Crystal record: V3SnC (Cmcm)

V3SnC was built from V3GeC (Cmcm) by replacing Ge by Sn.

We optimised the atoms and lattice with plane-wave r2SCAN in VASP, keeping the symmetry. For comparison we relaxed it with PBEsol (Quantum ESPRESSO) and the machine-learned potential PET-OMAD-S.

Computing times, on virtual CPUs of a shared Intel Xeon server
Method | k-points | One run
r2SCAN (VASP) | 12×12×4 | not given
PBEsol (Quantum ESPRESSO) | 12×12×4 | 8 min on 16 CPUs
PET-OMAD-S | n/a | under 1 s on 1 CPU
One run is the wall time to compute the 10-atom cell from scratch, at fixed geometry with those k-points, plus any analysis of its bands, orbitals and charges, which differs between methods.

The formation energy's elemental references include diamond-cubic C. The density of states is a broadened average over interpolated bands, and can be 20% or more from the value at the Fermi level itself.

Orthorhombic, Cmcm (No. 63), with a = 3.073 Å, b = 11.084 Å, c = 7.994 Å
C 4a (0, 0, 0)
V 4c (0, 0.0235, 3/4), 8f (0, 0.6125, 0.049)
Sn 4c (0, 0.2618, 1/4)

At 0 K, PET-OMAD-S finds no imaginary vibration in a supercell of 80 atoms.

Method | Formation energy (eV/atom) | Volume per atom (Å³) | Bulk modulus (GPa) | Density of states at E_F (states/eV per atom)
r2SCAN | −0.348 | 13.61 | n/a | 0.72
PBEsol | −0.358 | 13.29 | n/a | 0.84
PET-OMAD-S | −0.353 | 13.29 | 154 | n/a

It has no band gap in r2SCAN, and the states at the Fermi level are mainly V d.